Relaxed structures: TiRuNiAl

Superlattices of TiRuNiAl and TiCuNiAl were built with (001) interfaces. Each has n planes of Ru and then n of Cu, and n was varied. Each stands free: its atoms and lattice relaxed, so the two kinds of layer share one in-plane lattice. The two pure crystals are given unstrained, in the same structure.

TiRuNiAl (P4mm), relaxed in WC (SIESTA):
{"group": "P4mm", "cell": {"a": 3.042, "c": 5.714}, "sites": [["Al", "1b", 0.5, 0.5, 0.7408], ["Ni", "1a", 0, 0, 0.5041], ["Ru", "1a", 0, 0, 0.0043], ["Ti", "1b", 0.5, 0.5, 0.2507]]}

Ti2CuRuNi2Al2 (P4mm), 1 + 1 superlattice, spin-polarized, relaxed in WC (SIESTA):
{"group": "P4mm", "cell": {"a": 2.98, "c": 11.827}, "sites": [["Al", "1b", 0.5, 0.5, 0.374], ["Al", "1b", 0.5, 0.5, 0.8699], ["Cu", "1a", 0, 0, 0.9918], ["Ni", "1a", 0, 0, 0.2542], ["Ni", "1a", 0, 0, 0.7497], ["Ru", "1a", 0, 0, 0.5035], ["Ti", "1b", 0.5, 0.5, 0.131], ["Ti", "1b", 0.5, 0.5, 0.6258]]}

Ti2CuRuNi2Al2 (P4mm), 2 + 2 superlattice, spin-polarized, relaxed in PBE (VASP):
{"group": "P4mm", "cell": {"a": 3.043, "c": 23.439}, "sites": [["Al", "1b", 0.5, 0.5, 0.1865], ["Al", "1b", 0.5, 0.5, 0.4379], ["Al", "1b", 0.5, 0.5, 0.686], ["Al", "1b", 0.5, 0.5, 0.9351], ["Cu", "1a", 0, 0, 0.2477], ["Cu", "1a", 0, 0, 0.997], ["Ni", "1a", 0, 0, 0.1223], ["Ni", "1a", 0, 0, 0.3773], ["Ni", "1a", 0, 0, 0.6265], ["Ni", "1a", 0, 0, 0.8744], ["Ru", "1a", 0, 0, 0.5024], ["Ru", "1a", 0, 0, 0.7498], ["Ti", "1b", 0.5, 0.5, 0.0654], ["Ti", "1b", 0.5, 0.5, 0.3162], ["Ti", "1b", 0.5, 0.5, 0.5636], ["Ti", "1b", 0.5, 0.5, 0.8119]]}

Ti2CuRuNi2Al2 (P4mm), 2 + 2 superlattice, spin-polarized, relaxed in WC (SIESTA):
{"group": "P4mm", "cell": {"a": 3.011, "c": 23.169}, "sites": [["Al", "1b", 0.5, 0.5, 0.1866], ["Al", "1b", 0.5, 0.5, 0.4365], ["Al", "1b", 0.5, 0.5, 0.6857], ["Al", "1b", 0.5, 0.5, 0.9363], ["Cu", "1a", 0, 0, 0.2482], ["Cu", "1a", 0, 0, 0.9983], ["Ni", "1a", 0, 0, 0.1218], ["Ni", "1a", 0, 0, 0.3754], ["Ni", "1a", 0, 0, 0.6261], ["Ni", "1a", 0, 0, 0.8752], ["Ru", "1a", 0, 0, 0.5019], ["Ru", "1a", 0, 0, 0.7506], ["Ti", "1b", 0.5, 0.5, 0.0657], ["Ti", "1b", 0.5, 0.5, 0.3153], ["Ti", "1b", 0.5, 0.5, 0.5634], ["Ti", "1b", 0.5, 0.5, 0.8129]]}

TiCuNiAl (P4mm), spin-polarized, relaxed in WC (SIESTA):
{"group": "P4mm", "cell": {"a": 2.873, "c": 6.249}, "sites": [["Al", "1b", 0.5, 0.5, 0.7429], ["Cu", "1a", 0, 0, 0.9841], ["Ni", "1a", 0, 0, 0.51], ["Ti", "1b", 0.5, 0.5, 0.2631]]}
